Relaxed structures: Sc2InGaN4

In Sc2InGaN4, a fraction x of the Sc atoms was replaced by Y. Every composition used one cell of 8 atoms with 2 of these sites, and the atoms and the lattice relaxed.

Sc2InGaN4 (Amm2), relaxed in r2SCAN:
{"group": "Amm2", "cell": {"a": 3.41, "b": 6.847, "c": 9.55}, "sites": [["Ga", "2a", 0, 0, 0.9996], ["In", "2a", 0, 0, 0.5026], ["N", "2b", 0.5, 0, 0.3689], ["N", "2b", 0.5, 0, 0.8822], ["N", "4d", 0, 0.2325, 0.1235], ["Sc", "4e", 0.5, 0.2489, 0.2498]]}

Sc2InGaN4 (Amm2), relaxed in r2SCAN+D3(BJ):
{"group": "Amm2", "cell": {"a": 3.398, "b": 6.827, "c": 9.516}, "sites": [["Ga", "2a", 0, 0, 0.9995], ["In", "2a", 0, 0, 0.5029], ["N", "2b", 0.5, 0, 0.369], ["N", "2b", 0.5, 0, 0.8822], ["N", "4d", 0, 0.2324, 0.1234], ["Sc", "4e", 0.5, 0.249, 0.2499]]}

YScInGaN4 (Pm), relaxed in PBEsol:
{"group": "Pm", "cell": {"a": 5.94, "b": 3.474, "c": 5.978, "beta": 108.12}, "sites": [["Ga", "1a", 0.9943, 0, 0.9971], ["In", "1a", 0.5061, 0, 0.4993], ["N", "1a", 0.3542, 0, 0.1114], ["N", "1a", 0.8854, 0, 0.6534], ["N", "1b", 0.3896, 0.5, 0.6405], ["N", "1b", 0.8708, 0.5, 0.1006], ["Sc", "1b", 0.4966, 0.5, 0.0003], ["Y", "1b", 0.003, 0.5, 0.4974]]}

YScInGaN4 (Pm), relaxed in r2SCAN+D3(BJ):
{"group": "Pm", "cell": {"a": 5.946, "b": 3.476, "c": 5.983, "beta": 108.12}, "sites": [["Ga", "1a", 0.9943, 0, 0.9967], ["In", "1a", 0.5062, 0, 0.4996], ["N", "1a", 0.3535, 0, 0.1122], ["N", "1a", 0.8848, 0, 0.6542], ["N", "1b", 0.39, 0.5, 0.6399], ["N", "1b", 0.8716, 0.5, 0.1], ["Sc", "1b", 0.4964, 0.5, 0.9998], ["Y", "1b", 0.0032, 0.5, 0.4977]]}

Y2InGaN4 (Amm2), relaxed in PBEsol:
{"group": "Amm2", "cell": {"a": 3.555, "b": 7.128, "c": 9.812}, "sites": [["Ga", "2a", 0, 0, 0.9986], ["In", "2a", 0, 0, 0.5038], ["N", "2b", 0.5, 0, 0.3812], ["N", "2b", 0.5, 0, 0.8893], ["N", "4d", 0, 0.2308, 0.1138], ["Y", "4e", 0.5, 0.2489, 0.2497]]}

Y2InGaN4 (Amm2), relaxed in r2SCAN+D3(BJ):
{"group": "Amm2", "cell": {"a": 3.559, "b": 7.136, "c": 9.825}, "sites": [["Ga", "2a", 0, 0, 0.9989], ["In", "2a", 0, 0, 0.5037], ["N", "2b", 0.5, 0, 0.3818], ["N", "2b", 0.5, 0, 0.8901], ["N", "4d", 0, 0.2308, 0.113], ["Y", "4e", 0.5, 0.2486, 0.2498]]}
